Computed properties of ZrNi6P4 (P-6m2)

This crystal was modelled from ScNi6P4 (P-6m2) by replacing Sc by Zr.

We optimised the atoms and lattice with plane-wave r2SCAN in our DFT code, keeping the symmetry. For comparison we relaxed it with PBEsol (our DFT code).

Computing times, on virtual CPUs of a shared AMD EPYC server
Method | k-points | One run
r2SCAN (our DFT code) | 5×5×8 | 58 s on 1 CPU
PBEsol (our DFT code) | 5×5×8 | 35 s on 1 CPU
r2SCAN-L (VASP) | 5×5×8 | not given
TPSS (VASP) | 5×5×8 | not given
HSE06 (our DFT code) | 5×5×8 | 99 s on 4 CPUs
PBEsol+DMFT (w2dynamics) | 12×8×8 | not given
One run is the wall time to compute the 11-atom cell from scratch, at fixed geometry with those k-points, plus any analysis of its bands, orbitals and charges, which differs between methods. DMFT's k-points and times are for primitive cells, which can have fewer atoms, and one run covers its bands and all the iterations of its loop.

The properties listed below are for a state with no moment on Ni. The formation energy's elemental references include orthorhombic P. The resistivity is only the part that phonons cause in a perfect, ordered crystal, by the Boltzmann equation with harmonic phonons and no thermal expansion. In tests, half of 74 compounds measured 1.1 to 2 times r2SCAN's value, or 1.2 to 2.1 times PBEsol's, in part from their defects. A quarter measured more, carbides often several times as much, and a few about a third less than was computed. With a mean free path under about 3 nm a real metal's resistivity begins to saturate. That is left out, and may be why PBEsol puts titanium's and vanadium's about 25% high. Vanadium's is 60% high in r2SCAN, which makes its coupling too strong. The mean over directions is the inverse of the mean conductivity, and is near a polycrystal's value.

{"space_group": "P-6m2 (No. 187)", "abc_angstrom": [6.551, 6.551, 3.515], "angles": [90, 90, 120], "sites": [["P", "1a", 0, 0, 0], ["P", "3k", 0.0364, 0.5182, 0.5], ["Zr", "1e", 0.6667, 0.3333, 0], ["Ni", "3j", 0.203, 0.406, 0], ["Ni", "3k", 0.2633, 0.1317, 0.5]]}

Formation energy (eV/atom): r2SCAN gives −0.671, PBEsol gives −0.745
Volume per atom (Å³): r2SCAN gives 11.88, PBEsol gives 11.68
Resistivity from phonons at 300 K (mean over directions), in μΩ cm: r2SCAN gives 75.9, PBEsol gives 59.4
Bulk modulus (GPa): PBEsol gives 207

It has no band gap in r2SCAN. It has none in HSE06 either. Dynamical mean-field theory (PBEsol+DMFT in w2dynamics; U = 8.5 eV and J = 0.93 eV on Ni d; a static U of 2 eV on P p) describes the paramagnet at 600 K. Such results depend on U and J, and some true Mott insulators stay metals. The paramagnet is a Fermi liquid. It has a mass enhancement of 1.2 and no large unscreened d moment.

At 0 K, r2SCAN finds no imaginary vibration in a supercell of 176 atoms.